Relaxed structures: HgSnS

Hydrostatic pressure was applied to HgSnS. The atoms and the lattice relaxed at each pressure.

HgSnS (Cmcm), unstable to distortion according to a learned potential, relaxed in rev-vdW-DF2 (VASP):
{"group": "Cmcm", "cell": {"a": 3.815, "b": 14.154, "c": 5.947}, "sites": [["Hg", "4a", 0, 0, 0], ["S", "4c", 0, 0.3033, 0.25], ["Sn", "4c", 0, 0.3235, 0.75]]}

HgSnS (Cmcm), at 0.5 GPa, relaxed in r2SCAN+rVV10 (VASP):
{"group": "Cmcm", "cell": {"a": 3.744, "b": 14.231, "c": 5.846}, "sites": [["Hg", "4a", 0, 0, 0], ["S", "4c", 0, 0.3012, 0.25], ["Sn", "4c", 0, 0.3245, 0.75]]}

HgSnS (Cmcm), at 0.5 GPa, relaxed in rev-vdW-DF2 (VASP):
{"group": "Cmcm", "cell": {"a": 3.817, "b": 13.883, "c": 5.93}, "sites": [["Hg", "4a", 0, 0, 0], ["S", "4c", 0, 0.3046, 0.25], ["Sn", "4c", 0, 0.3245, 0.75]]}

HgSnS (Cmcm), at 1 GPa, relaxed in r2SCAN+rVV10 (VASP):
{"group": "Cmcm", "cell": {"a": 3.741, "b": 14.032, "c": 5.832}, "sites": [["Hg", "4a", 0, 0, 0], ["S", "4c", 0, 0.3021, 0.25], ["Sn", "4c", 0, 0.3254, 0.75]]}

HgSnS (Cmcm), at 1 GPa, relaxed in rev-vdW-DF2 (VASP):
{"group": "Cmcm", "cell": {"a": 3.829, "b": 13.586, "c": 5.919}, "sites": [["Hg", "4a", 0, 0, 0], ["S", "4c", 0, 0.3059, 0.25], ["Sn", "4c", 0, 0.3258, 0.75]]}

HgSnS (Cmcm), at 1.5 GPa, relaxed in r2SCAN+rVV10 (VASP):
{"group": "Cmcm", "cell": {"a": 3.749, "b": 13.797, "c": 5.823}, "sites": [["Hg", "4a", 0, 0, 0], ["S", "4c", 0, 0.303, 0.25], ["Sn", "4c", 0, 0.3264, 0.75]]}

HgSnS (Cmcm), at 1.5 GPa, relaxed in rev-vdW-DF2 (VASP):
{"group": "Cmcm", "cell": {"a": 3.844, "b": 13.299, "c": 5.914}, "sites": [["Hg", "4a", 0, 0, 0], ["S", "4c", 0, 0.307, 0.25], ["Sn", "4c", 0, 0.327, 0.75]]}

HgSnS (Cmcm), at 2 GPa, relaxed in r2SCAN+rVV10 (VASP):
{"group": "Cmcm", "cell": {"a": 3.761, "b": 13.559, "c": 5.816}, "sites": [["Hg", "4a", 0, 0, 0], ["S", "4c", 0, 0.3038, 0.25], ["Sn", "4c", 0, 0.3274, 0.75]]}

HgSnS (Cmcm), at 2 GPa, relaxed in rev-vdW-DF2 (VASP):
{"group": "Cmcm", "cell": {"a": 3.861, "b": 13.016, "c": 5.913}, "sites": [["Hg", "4a", 0, 0, 0], ["S", "4c", 0, 0.3081, 0.25], ["Sn", "4c", 0, 0.3282, 0.75]]}
